NaMgAuF6 (P312)

NaMgAuF6 was modelled from NaMgCuF6 (P312) by replacing Cu by Au.

The geometry is from r2SCAN (our DFT code, 500 eV cutoff) under symmetry constraints. Values from the hybrid HSE06 (our DFT code), PBEsol (our DFT code) and the machine-learned potential SevenNet-l3i5 follow a separate relaxation.

Computing times, on virtual CPUs of a shared AMD EPYC server
Method | k-points | One run
r2SCAN (our DFT code) | 8×8×7 | 66 s on 1 CPU
PBEsol (our DFT code) | 8×8×7 | 47 s on 1 CPU
r2SCAN+SOC (VASP) | 8×8×7 | not given
SCAN (VASP) | 8×8×7 | not given
TASK (VASP) | 8×8×7 | not given
HSE06 (our DFT code) | 8×8×7 | 65 s on 8 CPUs
SevenNet-l3i5 | n/a | under 1 s on 1 CPU
One run is the wall time to compute the 9-atom cell from scratch, at fixed geometry with those k-points, plus any analysis of its bands, orbitals and charges, which differs between methods.

HSE06 tends to make a metal's bands too wide and its moments too large, so a GGA is often nearer to measurement. The density of states is a broadened average over interpolated bands, and can be 20% or more from the value at the Fermi level itself. A review of the runs doubts the band gap and density of states, as a missing or small moment may come from starting with too little spin, or none. A review of the runs doubts the highest phonon at Γ from HSE06 (our DFT code), as the run may have ended in a false, metastable or unconverged electronic or spin state.

The crystal is trigonal (P312). Its primitive cell in extended XYZ format, in Å:
9
Lattice="5.4428 0 0 -2.7214 4.7136 0 0 0 4.6726" pbc="T T T"
F 4.404 1.622 1.267
F 1.836 3.003 1.267
F 1.924 0.089 1.267
F 3.519 0.089 3.405
F 1.039 1.622 3.405
F 3.606 3.003 3.405
Na 0 0 0
Mg 2.721 1.571 2.336
Au 0 3.142 2.336

Property | Method and value
Formation energy (eV/atom) | r2SCAN gives −2.302, HSE06 gives −2.077, PBEsol gives −2.109, SevenNet-l3i5 gives −2.249
Volume per atom (Å³) | r2SCAN gives 13.32, HSE06 gives 13.85, PBEsol gives 13.70, SevenNet-l3i5 gives 14.06
Density of states at E_F (states/eV per atom) | r2SCAN gives 1.12, HSE06 gives 1.04, PBEsol gives 1.13
Highest phonon at Γ (cm⁻¹) | r2SCAN gives 445, HSE06 gives 858, PBEsol gives 437, SevenNet-l3i5 gives 410

It has no band gap in r2SCAN, and the states at the Fermi level are mainly Au d and F p. It has none in HSE06 either. The hybrid HISS in our DFT code has no result, as its electronic state failed the program's own checks.

At 0 K, r2SCAN finds it unstable, with imaginary vibration at the zone centre (down to 272i cm⁻¹).